Relaxed structures: AgNiIn2

In AgNiIn2, every Ag atom was replaced by Co, Pd, Sn or Au. Each began in the structure of AgNiIn2, and the atoms and the lattice relaxed within its symmetry.

AgNiIn2 (P3m1), unstable to distortion according to a learned potential, relaxed in PBEsol (VASP):
{"group": "P3m1", "cell": {"a": 3.148, "c": 8.673}, "sites": [["Ag", "1c", "2/3", "1/3", 0.7796], ["In", "1a", 0, 0, 0.5154], ["In", "1b", "1/3", "2/3", 0.2075], ["Ni", "1a", 0, 0, 0.9976]]}

AgNiIn2 (P3m1), unstable to distortion according to a learned potential, relaxed in rSCAN (VASP):
{"group": "P3m1", "cell": {"a": 3.187, "c": 8.69}, "sites": [["Ag", "1c", "2/3", "1/3", 0.7811], ["In", "1a", 0, 0, 0.5146], ["In", "1b", "1/3", "2/3", 0.2056], ["Ni", "1a", 0, 0, 0.9986]]}

CoNiIn2 (P3m1), spin-polarized, unstable to distortion according to a learned potential, relaxed in rSCAN (VASP) (doubtful: it relaxed to a cell whose proportions differ from the given one's by over 8%):
{"group": "P3m1", "cell": {"a": 3.193, "c": 8.033}, "sites": [["Co", "1c", "2/3", "1/3", 0.7903], ["In", "1a", 0, 0, 0.5323], ["In", "1b", "1/3", "2/3", 0.204], ["Ni", "1a", 0, 0, 0.9734]]}

PdNiIn2 (P3m1), unstable to distortion according to a learned potential, relaxed in rSCAN (VASP):
{"group": "P3m1", "cell": {"a": 3.197, "c": 8.276}, "sites": [["In", "1a", 0, 0, 0.5301], ["In", "1b", "1/3", "2/3", 0.2071], ["Ni", "1a", 0, 0, 0.9905], ["Pd", "1c", "2/3", "1/3", 0.7722]]}

SnNiIn2 (P3m1), unstable to distortion according to a learned potential, relaxed in PBEsol (VASP):
{"group": "P3m1", "cell": {"a": 3.417, "c": 8.512}, "sites": [["In", "1a", 0, 0, 0.498], ["In", "1b", "1/3", "2/3", 0.1987], ["Ni", "1a", 0, 0, 0.9969], ["Sn", "1c", "2/3", "1/3", 0.8063]]}

SnNiIn2 (P3m1), unstable to distortion according to a learned potential, relaxed in rSCAN (VASP):
{"group": "P3m1", "cell": {"a": 3.476, "c": 8.494}, "sites": [["In", "1a", 0, 0, 0.498], ["In", "1b", "1/3", "2/3", 0.1963], ["Ni", "1a", 0, 0, 0.996], ["Sn", "1c", "2/3", "1/3", 0.8097]]}

AuNiIn2 (P3m1), unstable to distortion according to a learned potential, relaxed in PBEsol (VASP):
{"group": "P3m1", "cell": {"a": 3.265, "c": 8.205}, "sites": [["Au", "1c", "2/3", "1/3", 0.7804], ["In", "1a", 0, 0, 0.5211], ["In", "1b", "1/3", "2/3", 0.2056], ["Ni", "1a", 0, 0, 0.9929]]}

CoNiIn2 (P3m1), held on the lattice of AgNiIn2, spin-polarized, relaxed in PBEsol (VASP):
{"group": "P3m1", "cell": {"a": 3.148, "c": 8.673}, "sites": [["Co", "1c", "2/3", "1/3", 0.7856], ["In", "1a", 0, 0, 0.5507], ["In", "1b", "1/3", "2/3", 0.1983], ["Ni", "1a", 0, 0, 0.9654]]}

CoNiIn2 (P3m1), held on the lattice of AgNiIn2, spin-polarized, relaxed in rSCAN (VASP):
{"group": "P3m1", "cell": {"a": 3.187, "c": 8.691}, "sites": [["Co", "1c", "2/3", "1/3", 0.7928], ["In", "1a", 0, 0, 0.537], ["In", "1b", "1/3", "2/3", 0.1983], ["Ni", "1a", 0, 0, 0.9719]]}
